Hf3TaNi4 (P4/mmm)

This crystal was modelled from Hf3TaMn4 (P4/mmm) by replacing Mn by Ni.

How was it computed?
Structure relaxed by PBEsol in the program Quantum ESPRESSO. Relaxed separately: the machine-learned potential MACE-MPA-0.

Computing times, on virtual CPUs of a shared Intel Xeon server
Method | k-points | One run
PBEsol (Quantum ESPRESSO) | 11×11×3 | 3.8 min on 8 CPUs
TM (VASP) | 11×11×3 | not given
RPA@PBEsol (VASP) | n/a | not given
MACE-MPA-0 | n/a | under 1 s on 1 CPU
One run is the wall time to compute the 8-atom cell from scratch, at fixed geometry with those k-points, plus any analysis of its bands, orbitals and charges, which differs between methods. The RPA's time for a cell covers about twenty starts of its program, on the primitive cell and several k-meshes, which count as one run.

A machine-learned potential finds that this structure, once disturbed, distorts and gains at least 74 meV per atom. The properties listed below are for a state with no moment on Ni. The density of states is a broadened average over interpolated bands, and can be 20% or more from the value at the Fermi level itself.

Where are the atoms?
The crystal is tetragonal (P4/mmm). Its primitive cell in POSCAR format:
Hf3TaNi4
1.0
3.1128 0 0
0 3.1128 0
0 0 12.4975
Ni Hf Ta
4 3 1
Direct
0.5 0.5 0.1234
0.5 0.5 0.8766
0.5 0.5 0.3909
0.5 0.5 0.6091
0 0 0
0 0 0.2536
0 0 0.7464
0 0 0.5

What is known of its stability?
At 0 K, MACE-MPA-0 finds it unstable, with imaginary vibration in a supercell of 32 atoms (down to 114i cm⁻¹). The RPA's numerical error is about 5 meV per atom in a crystal with a clear gap and 15 in one without (40 in a magnetic metal), or at times three times that, so it doesn't resolve smaller differences. Its formation energies count from magnetic elements whose own energies can be 0.1 to 0.2 eV per atom off. In RPA@PBEsol (VASP), at the PBEsol geometry and so with some strain energy, this crystal's formation energy from the elements is −0.309 eV/atom.

What does the calculation predict?
Property | Method and value
Formation energy (eV/atom) | PBEsol gives −0.333, MACE-MPA-0 gives −0.338
Volume per atom (Å³) | PBEsol gives 15.14, MACE-MPA-0 gives 15.77
Bulk modulus (GPa) | MACE-MPA-0 gives 140
Density of states at E_F (states/eV per atom) | PBEsol gives 0.99

It has no band gap in PBEsol, and the states at the Fermi level are mainly Ni d and Hf d.